Relaxed structures: Y2Pt

Films of Y2Pt with (001) faces were cut to different thicknesses. Each has the bulk's composition, and bare surfaces. The in-plane lattice was held at the bulk's, and all atoms relaxed.

The (001) surface of Y2Pt (Pnma), 4.4 Å film, relaxed in r2SCAN:
6
Lattice="7.1484 0 0 0 4.7872 0 0 0 15.9398" pbc="T T F"
Y 0.618 1.197 6.742
Y 4.192 3.59 6.742
Pt 5.361 1.197 7.97
Pt 1.787 3.59 7.97
Y 2.956 1.197 9.198
Y 6.531 3.59 9.198

The (001) surface of Y2Pt (Pnma), 4.4 Å film, relaxed in PBEsol:
6
Lattice="7.0655 0 0 0 4.7269 0 0 0 15.9398" pbc="T T F"
Y 0.624 1.182 6.745
Y 4.157 3.545 6.745
Pt 5.299 1.182 7.97
Pt 1.766 3.545 7.97
Y 2.908 1.182 9.195
Y 6.441 3.545 9.195

The (001) surface of Y2Pt (Pnma), 8.7 Å film, relaxed in r2SCAN:
12
Lattice="7.1484 0 0 0 4.7872 0 0 0 20.297" pbc="T T F"
Y 3.831 3.59 6.489
Y 0.853 1.197 7.065
Pt 5.303 1.197 7.425
Pt 1.865 3.59 8.487
Y 6.154 3.59 8.857
Y 3.439 1.197 9.324
Y 7.013 1.197 10.973
Y 2.58 3.59 11.44
Pt 5.439 3.59 11.81
Pt 1.729 1.197 12.872
Y 4.427 1.197 13.232
Y 0.257 3.59 13.808

The (001) surface of Y2Pt (Pnma), 8.7 Å film, relaxed in PBEsol:
12
Lattice="7.0655 0 0 0 4.7269 0 0 0 20.297" pbc="T T F"
Y 3.761 3.545 6.523
Y 0.88 1.182 7.118
Pt 5.233 1.182 7.431
Pt 1.84 3.545 8.543
Y 6.06 3.545 8.848
Y 3.423 1.182 9.376
Y 6.955 1.182 10.921
Y 2.527 3.545 11.449
Pt 5.372 3.545 11.754
Pt 1.7 1.182 12.866
Y 4.413 1.182 13.179
Y 0.228 3.545 13.774

The (001) surface of Y2Pt (Pnma), 13.1 Å film, relaxed in r2SCAN:
18
Lattice="7.1484 0 0 0 4.7872 0 0 0 24.6542" pbc="T T F"
Y 3.849 3.59 6.463
Y 0.954 1.197 7.064
Pt 5.346 1.197 7.355
Pt 1.929 3.59 8.517
Y 6.233 3.59 8.762
Y 3.552 1.197 9.347
Y 0.03 1.197 10.882
Y 2.556 3.59 11.56
Pt 5.424 3.59 11.572
Pt 1.725 1.197 13.082
Y 4.592 1.197 13.094
Y 7.118 3.59 13.773
Y 3.597 3.59 15.307
Y 0.915 1.197 15.892
Pt 5.22 1.197 16.138
Pt 1.803 3.59 17.299
Y 6.194 3.59 17.59
Y 3.3 1.197 18.192

The (001) surface of Y2Pt (Pnma), 13.1 Å film, relaxed in PBEsol:
18
Lattice="7.0655 0 0 0 4.7269 0 0 0 24.6542" pbc="T T F"
Y 3.787 3.545 6.528
Y 0.975 1.182 7.14
Pt 5.28 1.182 7.4
Pt 1.907 3.545 8.594
Y 6.142 3.545 8.788
Y 3.529 1.182 9.419
Y 0.04 1.182 10.872
Y 2.504 3.545 11.582
Pt 5.356 3.545 11.57
Pt 1.71 1.182 13.084
Y 4.562 1.182 13.072
Y 7.025 3.545 13.783
Y 3.536 3.545 15.235
Y 0.923 1.182 15.867
Pt 5.158 1.182 16.06
Pt 1.785 3.545 17.254
Y 6.091 3.545 17.514
Y 3.278 1.182 18.127

The (001) surface of Y2Pt (Pnma), 17.4 Å film, relaxed in r2SCAN:
24
Lattice="7.1484 0 0 0 4.7872 0 0 0 29.0114" pbc="T T F"
Y 3.844 3.59 6.434
Y 0.935 1.197 7.033
Pt 5.333 1.197 7.336
Pt 1.91 3.59 8.479
Y 6.223 3.59 8.746
Y 3.527 1.197 9.315
Y 0.004 1.197 10.872
Y 2.48 3.59 11.533
Pt 5.388 3.59 11.536
Y 4.524 1.197 13.019
Pt 1.679 1.197 13.114
Y 7.043 3.59 13.785
Y 3.469 3.59 15.226
Pt 5.253 1.197 15.897
Y 0.95 1.197 15.992
Pt 1.814 3.59 17.475
Y 6.054 3.59 17.478
Y 3.578 1.197 18.139
Y 7.101 1.197 19.696
Y 2.649 3.59 20.266
Pt 5.485 3.59 20.533
Pt 1.759 1.197 21.676
Y 4.509 1.197 21.979
Y 0.27 3.59 22.577

The (001) surface of Y2Pt (Pnma), 17.4 Å film, relaxed in PBEsol:
24
Lattice="7.0655 0 0 0 4.7269 0 0 0 29.0114" pbc="T T F"
Y 3.784 3.545 6.527
Y 0.958 1.182 7.135
Pt 5.27 1.182 7.407
Pt 1.891 3.545 8.583
Y 6.135 3.545 8.797
Y 3.507 1.182 9.414
Y 0.009 1.182 10.889
Y 2.43 3.545 11.584
Pt 5.317 3.545 11.56
Y 4.487 1.182 13.029
Pt 1.657 1.182 13.14
Y 6.947 3.545 13.817
Y 3.414 3.545 15.194
Pt 5.19 1.182 15.872
Y 0.954 1.182 15.982
Y 5.963 3.545 17.427
Pt 1.784 3.545 17.452
Y 3.542 1.182 18.122
Y 7.04 1.182 19.597
Y 2.603 3.545 20.215
Pt 5.424 3.545 20.428
Pt 1.737 1.182 21.605
Y 4.491 1.182 21.876
Y 0.251 3.545 22.484
